Relaxed structures: Ce3ZrO8

In Ce3ZrO8, every Zr atom was replaced by Ti or Hf. Each began in the structure of Ce3ZrO8, and the atoms and the lattice relaxed within its symmetry.

Ce3HfO8 (P4/mmm), unstable to distortion according to a learned potential, relaxed in PBEsol (VASP):
{"group": "P4/mmm", "cell": {"a": 3.742, "c": 10.655}, "sites": [["Ce", "1a", 0, 0, 0], ["Ce", "2h", 0.5, 0.5, 0.2564], ["Hf", "1b", 0, 0, 0.5], ["O", "4i", 0, 0.5, 0.1283], ["O", "4i", 0, 0.5, 0.3855]]}
